Relaxed structures: Sn5SiGe6

The amount of Sb in Sn5SiGe6 was varied, by putting it in place of one Sn atom (site 4 of 5) in cells of 36 and 12 atoms. In each cell the atoms and the lattice relaxed.

Sn5SiGe6 (P3m1), relaxed in PBEsol (GPAW):
{"group": "P3m1", "cell": {"a": 4.262, "c": 20.84}, "sites": [["Ge", "1a", 0, 0, 0.236], ["Ge", "1b", "1/3", "2/3", 0.8002], ["Ge", "1c", "2/3", "1/3", 0.0886], ["Ge", "1c", "2/3", "1/3", 0.4589], ["Ge", "1c", "2/3", "1/3", 0.5768], ["Ge", "1c", "2/3", "1/3", 0.9702], ["Si", "1a", 0, 0, 0.1206], ["Sn", "1a", 0, 0, 0.6209], ["Sn", "1a", 0, 0, 0.7562], ["Sn", "1b", "1/3", "2/3", 0.2797], ["Sn", "1b", "1/3", "2/3", 0.4149], ["Sn", "1b", "1/3", "2/3", 0.9268]]}

Sn5SiGe6 (P3m1), relaxed in rSCAN (VASP):
{"group": "P3m1", "cell": {"a": 4.278, "c": 20.937}, "sites": [["Ge", "1a", 0, 0, 0.2357], ["Ge", "1b", "1/3", "2/3", 0.8003], ["Ge", "1c", "2/3", "1/3", 0.0883], ["Ge", "1c", "2/3", "1/3", 0.4591], ["Ge", "1c", "2/3", "1/3", 0.5766], ["Ge", "1c", "2/3", "1/3", 0.9704], ["Si", "1a", 0, 0, 0.1209], ["Sn", "1a", 0, 0, 0.6207], ["Sn", "1a", 0, 0, 0.7564], ["Sn", "1b", "1/3", "2/3", 0.2795], ["Sn", "1b", "1/3", "2/3", 0.4151], ["Sn", "1b", "1/3", "2/3", 0.9269]]}

Sn5SiGe6 (P3m1), relaxed in rev-vdW-DF2 (CP2K):
{"group": "P3m1", "cell": {"a": 4.355, "c": 21.26}, "sites": [["Ge", "1a", 0, 0, 0.2355], ["Ge", "1b", "1/3", "2/3", 0.8003], ["Ge", "1c", "2/3", "1/3", 0.089], ["Ge", "1c", "2/3", "1/3", 0.4586], ["Ge", "1c", "2/3", "1/3", 0.5766], ["Ge", "1c", "2/3", "1/3", 0.9706], ["Si", "1a", 0, 0, 0.121], ["Sn", "1a", 0, 0, 0.6206], ["Sn", "1a", 0, 0, 0.7564], ["Sn", "1b", "1/3", "2/3", 0.2791], ["Sn", "1b", "1/3", "2/3", 0.4147], ["Sn", "1b", "1/3", "2/3", 0.9275]]}

Sb substituting for Sn (site 4 of 5) in Sn5SiGe6 (P3m1), 6.67% Sb, relaxed in PBEsol (GPAW) (doubtful):
{"group": "P31m", "cell": {"a": 7.413, "c": 20.809}, "sites": [["Ge", "1a", 0, 0, 0.2363], ["Ge", "2b", "1/3", "2/3", 0.2365], ["Ge", "3c", 0, 0.3383, 0.8009], ["Ge", "3c", 0, 0.665, 0.5767], ["Ge", "3c", 0, 0.6654, 0.9706], ["Ge", "3c", 0, 0.6658, 0.0896], ["Ge", "3c", 0, 0.6677, 0.4583], ["Sb", "1a", 0, 0, 0.7564], ["Si", "1a", 0, 0, 0.1206], ["Si", "2b", "1/3", "2/3", 0.121], ["Sn", "1a", 0, 0, 0.6176], ["Sn", "2b", "1/3", "2/3", 0.6189], ["Sn", "2b", "1/3", "2/3", 0.7539], ["Sn", "3c", 0, 0.3317, 0.9282], ["Sn", "3c", 0, 0.3334, 0.2797], ["Sn", "3c", 0, 0.3338, 0.4154]]}

Sb substituting for Sn (site 4 of 5) in Sn5SiGe6 (P3m1), 6.67% Sb, relaxed in rSCAN (VASP):
{"group": "P31m", "cell": {"a": 7.441, "c": 20.922}, "sites": [["Ge", "1a", 0, 0, 0.2359], ["Ge", "2b", "1/3", "2/3", 0.2361], ["Ge", "3c", 0, 0.3387, 0.8012], ["Ge", "3c", 0, 0.6649, 0.5765], ["Ge", "3c", 0, 0.6657, 0.9709], ["Ge", "3c", 0, 0.6659, 0.0893], ["Ge", "3c", 0, 0.6674, 0.4586], ["Sb", "1a", 0, 0, 0.7567], ["Si", "1a", 0, 0, 0.1209], ["Si", "2b", "1/3", "2/3", 0.1212], ["Sn", "1a", 0, 0, 0.6174], ["Sn", "2b", "1/3", "2/3", 0.6189], ["Sn", "2b", "1/3", "2/3", 0.7542], ["Sn", "3c", 0, 0.332, 0.9283], ["Sn", "3c", 0, 0.3334, 0.2794], ["Sn", "3c", 0, 0.3336, 0.4153]]}

Sb substituting for Sn (site 4 of 5) in Sn5SiGe6 (P3m1), 6.67% Sb, relaxed in rev-vdW-DF2 (CP2K):
{"group": "P31m", "cell": {"a": 7.582, "c": 21.182}, "sites": [["Ge", "1a", 0, 0, 0.2359], ["Ge", "2b", "1/3", "2/3", 0.2361], ["Ge", "3c", 0, 0.3374, 0.801], ["Ge", "3c", 0, 0.6643, 0.5765], ["Ge", "3c", 0, 0.6653, 0.9709], ["Ge", "3c", 0, 0.666, 0.0898], ["Ge", "3c", 0, 0.6677, 0.4578], ["Sb", "1a", 0, 0, 0.756], ["Si", "1a", 0, 0, 0.1209], ["Si", "2b", "1/3", "2/3", 0.1213], ["Sn", "1a", 0, 0, 0.6164], ["Sn", "2b", "1/3", "2/3", 0.6187], ["Sn", "2b", "1/3", "2/3", 0.7543], ["Sn", "3c", 0, 0.3314, 0.929], ["Sn", "3c", 0, 0.3334, 0.2794], ["Sn", "3c", 0, 0.3339, 0.4156]]}

Sb substituting for Sn (site 4 of 5) in Sn5SiGe6 (P3m1), 20% Sb, relaxed in PBEsol (GPAW) (doubtful):
12
Lattice="4.313 0 0 -2.1565 3.7351 0 0 0 20.7683" pbc="T T T"
Ge 2.156 1.245 1.866
Si 0 0 2.517
Ge 0 0 4.926
Sn 0 2.49 5.807
Sn 0 2.49 8.635
Ge 2.156 1.245 9.509
Ge 2.156 1.245 11.981
Sn 0 0 12.828
Sb 0 0 15.679
Ge 0 2.49 16.613
Sn 0 2.49 19.285
Ge 2.156 1.245 20.154

Sb substituting for Sn (site 4 of 5) in Sn5SiGe6 (P3m1), 20% Sb, relaxed in rSCAN (VASP):
12
Lattice="4.3311 0 0 -2.1656 3.7509 0 0 0 20.9045" pbc="T T T"
Ge 2.166 1.25 1.874
Si 0 0 2.542
Ge 0 0 4.951
Sn 0 2.501 5.841
Sn 0 2.501 8.691
Ge 2.166 1.25 9.575
Ge 2.166 1.25 12.052
Sn 0 0 12.905
Sb 0 0 15.78
Ge 0 2.501 16.728
Sn 0 2.501 19.419
Ge 2.166 1.25 20.295

Sb substituting for Sn (site 4 of 5) in Sn5SiGe6 (P3m1), 20% Sb, relaxed in rev-vdW-DF2 (CP2K):
12
Lattice="4.4031 0 0 -2.2016 3.8132 0 0 0 21.2606" pbc="T T T"
Ge 2.202 1.271 1.927
Si 0 0 2.592
Ge 0 0 5.03
Sn 0 2.542 5.934
Sn 0 2.542 8.825
Ge 2.202 1.271 9.722
Ge 2.202 1.271 12.244
Sn 0 0 13.112
Sb 0 0 16.033
Ge 0 2.542 17.028
Sn 0 2.542 19.772
Ge 2.202 1.271 20.66
